Relaxed structures: NbVO5

Hydrostatic pressure was applied to NbVO5. The atoms and the lattice relaxed at each pressure.

NbVO5 (P4/nmm), relaxed in PBEsol+U (VASP):
{"group": "P4/nmm", "origin": 2, "cell": {"a": 6.793, "c": 4.043}, "sites": [["Nb", "2c", 0.25, 0.25, 0.6989], ["O", "2c", 0.25, 0.25, 0.2578], ["O", "8i", 0.0398, 0.75, 0.2372], ["V", "2a", 0.25, 0.75, 0]]}

NbVO5 (P4/nmm), at 3 GPa, relaxed in HSE06 (our DFT code):
{"group": "P4/nmm", "origin": 2, "cell": {"a": 6.704, "c": 4.044}, "sites": [["Nb", "2c", 0.25, 0.25, 0.6951], ["O", "2c", 0.25, 0.25, 0.2617], ["O", "8i", 0.042, 0.75, 0.2351], ["V", "2a", 0.25, 0.75, 0]]}

NbVO5 (P4/nmm), at 3 GPa, relaxed in PBEsol (our DFT code):
{"group": "P4/nmm", "origin": 2, "cell": {"a": 6.724, "c": 3.996}, "sites": [["Nb", "2c", 0.25, 0.25, 0.6949], ["O", "2c", 0.25, 0.25, 0.2485], ["O", "8i", 0.0417, 0.75, 0.2413], ["V", "2a", 0.25, 0.75, 0]]}

NbVO5 (P4/nmm), at 3 GPa, relaxed in r2SCAN (our DFT code):
{"group": "P4/nmm", "origin": 2, "cell": {"a": 6.723, "c": 4.027}, "sites": [["Nb", "2c", 0.25, 0.25, 0.6927], ["O", "2c", 0.25, 0.25, 0.2519], ["O", "8i", 0.0422, 0.75, 0.2402], ["V", "2a", 0.25, 0.75, 0]]}

NbVO5 (P4/nmm), at 3 GPa, relaxed in PBEsol+U (VASP):
{"group": "P4/nmm", "origin": 2, "cell": {"a": 6.747, "c": 3.983}, "sites": [["Nb", "2c", 0.25, 0.25, 0.6947], ["O", "2c", 0.25, 0.25, 0.2456], ["O", "8i", 0.0405, 0.75, 0.2438], ["V", "2a", 0.25, 0.75, 0]]}

NbVO5 (P4/nmm), at 6 GPa, relaxed in HSE06 (our DFT code):
{"group": "P4/nmm", "origin": 2, "cell": {"a": 6.667, "c": 3.985}, "sites": [["Nb", "2c", 0.25, 0.25, 0.6918], ["O", "2c", 0.25, 0.25, 0.2506], ["O", "8i", 0.0425, 0.75, 0.2406], ["V", "2a", 0.25, 0.75, 0]]}

NbVO5 (P4/nmm), at 6 GPa, relaxed in PBEsol (our DFT code):
{"group": "P4/nmm", "origin": 2, "cell": {"a": 6.68, "c": 3.954}, "sites": [["Nb", "2c", 0.25, 0.25, 0.6906], ["O", "2c", 0.25, 0.25, 0.2387], ["O", "8i", 0.0424, 0.75, 0.2467], ["V", "2a", 0.25, 0.75, 0]]}

NbVO5 (P4/nmm), at 6 GPa, relaxed in r2SCAN (our DFT code):
{"group": "P4/nmm", "origin": 2, "cell": {"a": 6.683, "c": 3.98}, "sites": [["Nb", "2c", 0.25, 0.25, 0.689], ["O", "2c", 0.25, 0.25, 0.2422], ["O", "8i", 0.0428, 0.75, 0.2454], ["V", "2a", 0.25, 0.75, 0]]}

NbVO5 (P4/nmm), at 6 GPa, relaxed in PBEsol+U (VASP):
{"group": "P4/nmm", "origin": 2, "cell": {"a": 6.701, "c": 3.944}, "sites": [["Nb", "2c", 0.25, 0.25, 0.6902], ["O", "2c", 0.25, 0.25, 0.2361], ["O", "8i", 0.0412, 0.75, 0.2493], ["V", "2a", 0.25, 0.75, 0]]}

NbVO5 (P4/nmm), at 9 GPa, relaxed in HSE06 (our DFT code):
{"group": "P4/nmm", "origin": 2, "cell": {"a": 6.63, "c": 3.946}, "sites": [["Nb", "2c", 0.25, 0.25, 0.6884], ["O", "2c", 0.25, 0.25, 0.2419], ["O", "8i", 0.043, 0.75, 0.2451], ["V", "2a", 0.25, 0.75, 0]]}

NbVO5 (P4/nmm), at 9 GPa, relaxed in PBEsol (our DFT code):
{"group": "P4/nmm", "origin": 2, "cell": {"a": 6.637, "c": 3.924}, "sites": [["Nb", "2c", 0.25, 0.25, 0.686], ["O", "2c", 0.25, 0.25, 0.2305], ["O", "8i", 0.043, 0.75, 0.2514], ["V", "2a", 0.25, 0.75, 0]]}

NbVO5 (P4/nmm), at 9 GPa, relaxed in r2SCAN (our DFT code):
{"group": "P4/nmm", "origin": 2, "cell": {"a": 6.642, "c": 3.947}, "sites": [["Nb", "2c", 0.25, 0.25, 0.6852], ["O", "2c", 0.25, 0.25, 0.2342], ["O", "8i", 0.0433, 0.75, 0.2498], ["V", "2a", 0.25, 0.75, 0]]}

NbVO5 (P4/nmm), at 9 GPa, relaxed in PBEsol+U (VASP):
{"group": "P4/nmm", "origin": 2, "cell": {"a": 6.657, "c": 3.915}, "sites": [["Nb", "2c", 0.25, 0.25, 0.6856], ["O", "2c", 0.25, 0.25, 0.2281], ["O", "8i", 0.0419, 0.75, 0.254], ["V", "2a", 0.25, 0.75, 0]]}
